Computed properties of Ca2Pd2Bi (P4/mbm)

The starting structure is a calculated one from the Alexandria database (agm002965610).

Our DFT code relaxed the cell in r2SCAN, with our DFT code's soft PAW datasets, plane waves to 500 eV, Gaussian smearing of 0.1 eV. That geometry also served for the hybrid HSE06 (our DFT code). A copy was also relaxed with PBEsol (our DFT code) and the machine-learned potential PET-MAD-S 1.6.

Computing times, on virtual CPUs of a shared AMD EPYC server
Method | k-points | One run
r2SCAN (our DFT code) | 4×4×8 | 68 s on 1 CPU
r2SCAN (VASP) | 4×4×8 | not given
PBEsol (our DFT code) | 4×4×8 | 35 s on 1 CPU
v2-sregTM (VASP) | 4×4×8 | not given
r2SCAN+rVV10+SOC (our DFT code) | 4×4×8 | 58 s on 2 CPUs
HSE06 (our DFT code) | 4×4×8 | 50 s on 6 CPUs
PET-MAD-S 1.6 | n/a | under 1 s on 1 CPU
One run is the wall time to compute the 10-atom cell from scratch, at fixed geometry with those k-points, plus any analysis of its bands, orbitals and charges, which differs between methods.

HSE06 tends to make a metal's bands too wide and its moments too large, so a GGA is often nearer to measurement. The density of states is a broadened average over interpolated bands, and can be 20% or more from the value at the Fermi level itself.

{"space_group": "P4/mbm (No. 127)", "abc_angstrom": [7.846, 7.846, 3.738], "angles": [90, 90, 90], "sites": [["Ca", "4g", 0.3281, 0.1719, 0], ["Pd", "4h", 0.126, 0.374, 0.5], ["Bi", "2b", 0, 0, 0.5]]}

At 0 K, PBEsol finds no imaginary vibration at the zone centre.

Property | Method and value
Formation energy (eV/atom) | r2SCAN gives −0.730, PBEsol gives −0.679, PET-MAD-S 1.6 gives −0.751
Volume per atom (Å³) | r2SCAN gives 23.01, PBEsol gives 22.34, PET-MAD-S 1.6 gives 23.33
Bulk modulus (GPa) | PBEsol gives 64, PET-MAD-S 1.6 gives 59
Density of states at E_F (states/eV per atom) | r2SCAN gives 0.39, HSE06 gives 0.32, PBEsol gives 0.43
Shear modulus (GPa) | PBEsol gives 25, PET-MAD-S 1.6 gives 22
Debye temperature from elasticity (K) | PBEsol gives 216, PET-MAD-S 1.6 gives 205
Highest phonon at Γ (cm⁻¹) | PBEsol gives 221, PET-MAD-S 1.6 gives 211

It has no band gap in r2SCAN. It has none in HSE06 either.